Relaxed structures: SiO2

Films of SiO2 with (001) faces were cut to different thicknesses. Each has the bulk's composition, and bare surfaces. The in-plane lattice was held at the bulk's, and all atoms relaxed.

SiO2 (P41212), relaxed in LDA (Quantum ESPRESSO):
{"group": "P4_12_12", "cell": {"a": 4.929, "c": 6.838}, "sites": [["O", "8b", 0.1176, 0.2364, 0.8146], ["Si", "4a", 0.1935, 0.8065, 0.25]]}

The (001) surface of SiO2 (P41212), 5.2 Å film, relaxed in LDA (Quantum ESPRESSO):
9
Lattice="4.9285 0 0 0 4.9285 0 0 0 17.3571" pbc="T T F"
O 1.049 0.887 6.853
O 4.288 3.707 7.443
Si 0.794 4.424 7.394
O 1.8 3.482 8.188
Si 3.315 3.315 8.679
O 3.482 1.8 9.169
O 3.707 4.288 9.914
Si 4.424 0.794 9.963
O 0.887 1.049 10.505

The (001) surface of SiO2 (P41212), 6.9 Å film, relaxed in LDA (Quantum ESPRESSO):
12
Lattice="4.9285 0 0 0 4.9285 0 0 0 19.0785" pbc="T T F"
O 1.337 0.746 6.733
Si 0.94 4.355 7.357
O 4.395 3.738 7.464
O 1.891 3.392 8.219
Si 3.435 3.27 8.674
O 3.7 1.749 9.118
O 3.692 4.214 9.96
Si 3.958 0.805 10.405
O 0.573 0.928 10.859
O 2.998 1.273 11.614
Si 1.524 1.891 11.721
O 1.127 3.21 12.345

The (001) surface of SiO2 (P41212), 8.6 Å film, relaxed in LDA (Quantum ESPRESSO):
15
Lattice="4.9285 0 0 0 4.9285 0 0 0 20.7998" pbc="T T F"
O 1.328 0.867 6.73
Si 0.975 4.466 7.359
O 4.451 3.797 7.456
O 1.949 3.548 8.24
Si 3.489 3.363 8.678
O 3.699 1.837 9.13
O 3.825 4.295 9.959
Si 4.023 0.905 10.4
O 0.634 1.103 10.841
O 3.092 1.23 11.67
Si 1.566 1.44 12.122
O 1.381 2.979 12.56
O 1.132 0.478 13.343
Si 0.462 3.953 13.441
O 4.062 3.6 14.07
